Relaxed structures: Ti2Si3C5

In Ti2Si3C5, one C atom in 25 (next to 4 Si) was replaced by N or Ge. All runs used one cell of 50 atoms, in which the atoms and the lattice relaxed.

Ti2Si3C5 (Imm2), relaxed in r2SCAN (our DFT code):
{"group": "Imm2", "cell": {"a": 3.152, "b": 16.336, "c": 4.427}, "sites": [["C", "2a", 0, 0, 0.9921], ["C", "4d", 0, 0.1919, 0.0224], ["C", "4d", 0, 0.4083, 0.9889], ["Si", "2b", 0, 0.5, 0.2484], ["Si", "4d", 0, 0.0937, 0.2504], ["Ti", "4d", 0, 0.3024, 0.2431]]}

Ti2Si3C5 (Imm2), relaxed in vdW-DF3-opt1 (Quantum ESPRESSO):
{"group": "Imm2", "cell": {"a": 3.152, "b": 16.325, "c": 4.428}, "sites": [["C", "2b", 0, 0.5, 0.9934], ["C", "4d", 0, 0.0922, 0.9903], ["C", "4d", 0, 0.3079, 0.0199], ["Si", "2a", 0, 0, 0.2499], ["Si", "4d", 0, 0.4059, 0.2513], ["Ti", "4d", 0, 0.1983, 0.2419]]}

N substituting for C (next to 4 Si) in Ti2Si3C5 (Imm2), 1 in 25, relaxed in r2SCAN (our DFT code):
50
Lattice="-6.2866 0 4.3988 3.1432 0 8.7975 4.7149 8.1974 2.1994" pbc="T T T"
N 0 0 0.046
Si -1.586 0 1.12
Ti 1.579 3.242 1.132
C -1.562 1.49 2.234
Si -3.142 1.538 3.294
Si 0 1.536 3.299
Ti -0.006 4.958 3.335
Ti 3.138 4.953 3.338
C 0 3.138 4.297
C -3.157 0 4.425
C 0.001 0 4.432
C 3.152 6.707 4.434
Si -4.702 0 5.516
Si -1.571 0 5.509
Si 1.576 0 5.508
Ti 1.573 3.234 5.532
Ti -1.571 3.251 5.533
Si 1.573 6.66 5.493
Si 4.715 6.662 5.499
C -1.572 5.086 6.507
C 1.579 5.056 6.487
C 4.715 5.06 6.496
C -4.727 1.491 6.628
C -1.569 1.501 6.64
C 1.584 1.482 6.67
Si -3.142 1.535 7.685
Si -0.002 1.54 7.697
Si 3.143 1.556 7.688
Ti 3.144 4.946 7.732
Ti 0.007 4.955 7.73
C -3.147 3.131 8.693
C -0.004 3.139 8.701
C 3.143 3.112 8.706
C -3.141 0 8.823
C 0.012 0 8.83
C -0.012 6.706 8.827
C 3.146 6.696 8.839
C 6.299 6.716 8.869
Si -1.575 0 9.908
Ti -1.578 3.239 9.933
Ti 1.566 3.244 9.936
Si 1.573 6.663 9.884
Si 4.713 6.657 9.896
C 1.568 5.066 10.892
C 4.71 5.059 10.9
C -1.584 1.482 11.065
Ti 0.002 4.964 12.13
C 0.007 3.141 13.085
C 3.131 6.715 13.265
Si 1.571 6.641 14.286

N substituting for C (next to 4 Si) in Ti2Si3C5 (Imm2), 1 in 25, relaxed in PBEsol (our DFT code):
50
Lattice="-6.272 0 4.3754 3.1357 0 8.7504 4.7038 8.1899 2.1875" pbc="T T T"
N 0 0 0.041
Si -1.58 0 1.107
Ti 1.575 3.247 1.134
C -1.558 1.494 2.216
Si -3.133 1.538 3.272
Si 0.001 1.537 3.279
Ti -0.006 4.948 3.327
Ti 3.131 4.941 3.329
C -0.001 3.138 4.28
C -3.148 0 4.396
C 0.001 0 4.403
C 3.146 6.696 4.403
Si -4.693 0 5.479
Si -1.568 0 5.473
Si 1.573 0 5.472
Ti 1.569 3.237 5.511
Ti -1.568 3.256 5.511
Si 1.571 6.652 5.46
Si 4.705 6.653 5.467
C 1.574 5.047 6.457
C -1.57 5.076 6.479
C 4.703 5.052 6.467
C -4.716 1.496 6.586
C -1.565 1.506 6.597
C 1.58 1.485 6.629
Si -3.136 1.535 7.64
Si 3.136 1.555 7.646
Si -0.003 1.541 7.652
Ti 0.007 4.943 7.697
Ti 3.136 4.934 7.699
C -3.14 3.13 8.654
C -0.005 3.139 8.662
C 3.134 3.114 8.666
C -3.134 0 8.77
C 0.012 0 8.776
C -0.012 6.694 8.774
C 3.139 6.684 8.784
C 6.284 6.705 8.816
Si -1.57 0 9.848
Si 4.701 6.649 9.839
Si 1.568 6.655 9.827
Ti -1.574 3.242 9.89
Ti 1.563 3.249 9.892
C 1.564 5.06 10.841
C 4.698 5.051 10.849
C -1.579 1.485 11.001
Ti 0.001 4.953 12.074
C 0.006 3.142 13.02
C 3.124 6.705 13.188
Si 1.568 6.635 14.209

N substituting for C (next to 4 Si) in Ti2Si3C5 (Imm2), 1 in 25, relaxed in vdW-DF3-opt1 (Quantum ESPRESSO):
50
Lattice="-6.2886 0 4.3981 3.144 0 8.7958 4.7163 8.1963 2.1988" pbc="T T T"
N 0 0 0.042
Si -1.585 0 1.113
Ti 1.579 3.252 1.137
C -1.562 1.498 2.228
Si -3.142 1.542 3.289
Si 0.001 1.541 3.296
Ti -0.006 4.948 3.341
Ti 3.139 4.943 3.343
C -0.001 3.141 4.305
C -3.157 0 4.418
C 0.001 0 4.426
C 3.154 6.698 4.427
Si -4.704 0 5.508
Si -1.572 0 5.501
Si 1.577 0 5.501
Ti 1.574 3.242 5.537
Ti -1.572 3.261 5.537
Si 1.574 6.654 5.488
Si 4.717 6.655 5.494
C -1.573 5.079 6.515
C 1.578 5.051 6.494
C 4.716 5.055 6.504
C -4.728 1.5 6.621
C -1.569 1.509 6.632
C 1.584 1.489 6.662
Si -3.144 1.539 7.679
Si -0.003 1.545 7.691
Si 3.144 1.561 7.684
Ti 0.007 4.945 7.734
Ti 3.145 4.935 7.736
C -3.148 3.134 8.701
C -0.005 3.142 8.709
C 3.143 3.117 8.714
C -3.142 0 8.815
C 0.012 0 8.822
C -0.012 6.697 8.82
C 3.147 6.687 8.831
C 6.3 6.707 8.861
Si -1.574 0 9.899
Ti -1.578 3.248 9.938
Ti 1.567 3.253 9.94
Si 1.573 6.657 9.878
Si 4.714 6.651 9.89
C 1.568 5.062 10.9
C 4.711 5.054 10.908
C -1.584 1.489 11.057
Ti 0.002 4.954 12.134
C 0.006 3.145 13.091
C 3.133 6.707 13.256
Si 1.572 6.636 14.281

Ge substituting for C (next to 4 Si) in Ti2Si3C5 (Imm2), 1 in 25, relaxed in r2SCAN (our DFT code):
50
Lattice="-6.3813 0 4.5166 3.194 0 9.038 4.7876 8.1461 2.2607" pbc="T T T"
Ti 1.591 3.221 1.162
Si -1.826 0 1.295
C -1.627 1.529 2.381
Si 0.006 1.529 3.405
Si -3.199 1.553 3.433
Ti 3.189 4.925 3.403
C 0.004 3.134 4.408
C -3.227 3.126 4.458
C -3.114 0 4.587
C 0.014 0 4.565
C 3.16 6.617 4.641
Si 1.59 0 5.64
Ti -1.595 3.194 5.643
Ti 1.585 3.263 5.643
Si -1.549 0 5.676
Si 1.589 6.593 5.694
Si 4.794 6.617 5.666
Si -4.556 0 5.822
C -1.592 4.916 6.684
C 1.56 5.02 6.719
C 4.792 5.012 6.669
C 1.531 1.547 6.753
C -4.744 1.525 6.903
C -1.592 1.499 6.852
Si 3.188 1.842 7.674
Si -0.011 1.546 7.91
Si -3.166 1.554 7.948
Ti -0.003 4.925 7.939
Ti 3.193 4.952 7.903
C 0.023 3.138 8.934
C -3.181 3.161 8.94
C 3.195 3.231 8.945
C 6.319 6.599 9.014
C -3.198 0 9.099
C -0.067 0 9.078
C 3.195 6.647 9.112
C 0.043 6.621 9.164
Si -1.624 0 10.166
Ti 1.596 3.221 10.18
Ti -1.58 3.252 10.155
Si 1.622 6.592 10.209
Si 4.776 6.6 10.171
C 1.607 4.985 11.2
C 4.811 5.008 11.194
C -1.531 1.543 11.287
Ti -0.009 4.883 12.42
Ti 3.208 4.894 12.416
Ge -3.187 0 13.532
C 3.256 6.603 13.548
Si 1.594 6.304 14.451

Ge substituting for C (next to 4 Si) in Ti2Si3C5 (Imm2), 1 in 25, relaxed in PBEsol (our DFT code):
50
Lattice="-6.3635 0 4.5015 3.1857 0 9.0086 4.7746 8.117 2.2536" pbc="T T T"
Ti 1.588 3.216 1.172
C -1.618 1.527 2.369
Si -3.188 1.549 3.421
Si 0.006 1.525 3.392
Ti 0.01 4.868 3.374
Ti 3.177 4.9 3.403
C 0.004 3.126 4.405
C 0.015 0 4.547
C -3.216 3.116 4.456
C -3.1 0 4.566
C 3.156 6.59 4.622
Si 1.586 0 5.614
Ti -1.589 3.204 5.631
Ti 1.583 3.263 5.633
Si 4.781 6.592 5.645
Si -1.54 0 5.652
Si 1.587 6.568 5.675
Si -4.535 0 5.798
C 1.522 1.544 6.725
C -1.587 4.91 6.687
C 1.559 5.001 6.71
C 4.779 4.991 6.659
C -1.589 1.502 6.822
C -4.734 1.523 6.877
Si 3.179 1.875 7.615
Si -0.014 1.544 7.881
Si -3.155 1.55 7.918
Ti -0.001 4.901 7.927
Ti 3.186 4.913 7.885
C 0.021 3.129 8.915
C -3.174 3.151 8.917
C 3.188 3.207 8.94
C -0.069 0 9.04
C 6.296 6.573 8.979
C -3.19 0 9.064
C 0.04 6.594 9.13
C 3.185 6.615 9.076
Si -1.62 0 10.126
Ti -1.579 3.249 10.129
Si 4.761 6.572 10.135
Ti 1.588 3.217 10.158
Si 1.619 6.567 10.172
Si 1.358 0 10.294
C -1.519 1.54 11.245
C 1.6 4.966 11.17
C 4.796 4.988 11.168
Ti -0.006 4.854 12.388
Ge -3.177 0 13.457
C 3.256 6.577 13.498
Si 1.591 6.242 14.37

Ge substituting for C (next to 4 Si) in Ti2Si3C5 (Imm2), 1 in 25, relaxed in vdW-DF3-opt1 (Quantum ESPRESSO):
50
Lattice="-6.3812 0 4.5165 3.194 0 9.0379 4.7876 8.1364 2.2607" pbc="T T T"
Ti 1.592 3.226 1.172
C -1.624 1.533 2.375
Si 0.006 1.531 3.402
Si -3.198 1.555 3.431
Ti 0.012 4.877 3.384
Ti 3.187 4.909 3.412
C 0.004 3.133 4.421
C -3.225 3.125 4.472
C -3.111 0 4.581
C 0.014 0 4.561
C 3.164 6.603 4.636
Si 1.59 0 5.633
Ti -1.594 3.209 5.649
Ti 1.587 3.272 5.65
Si -1.546 0 5.67
Si 1.59 6.582 5.692
Si 4.793 6.606 5.662
Si -4.554 0 5.814
C 1.527 1.551 6.747
C -1.592 4.918 6.705
C 1.562 5.012 6.732
C 4.792 5.003 6.682
C -1.594 1.507 6.845
C -4.747 1.529 6.897
Si 3.188 1.865 7.652
Si -0.012 1.55 7.907
Si -3.165 1.556 7.944
Ti -0.002 4.91 7.95
Ti 3.194 4.927 7.91
C 0.022 3.138 8.945
C -3.183 3.159 8.949
C 3.196 3.219 8.966
C 6.315 6.586 9.007
C -3.199 0 9.093
C -0.068 0 9.07
C 3.194 6.63 9.105
C 0.04 6.607 9.158
Si -1.624 0 10.159
Ti 1.593 3.227 10.189
Ti -1.582 3.259 10.161
Si 1.623 6.58 10.205
Si 4.775 6.587 10.167
Si 1.368 0 10.324
C 1.605 4.977 11.209
C 4.809 4.999 11.206
C -1.525 1.547 11.28
Ti -0.007 4.864 12.427
Ge -3.186 0 13.509
C 3.263 6.589 13.541
Si 1.594 6.271 14.429
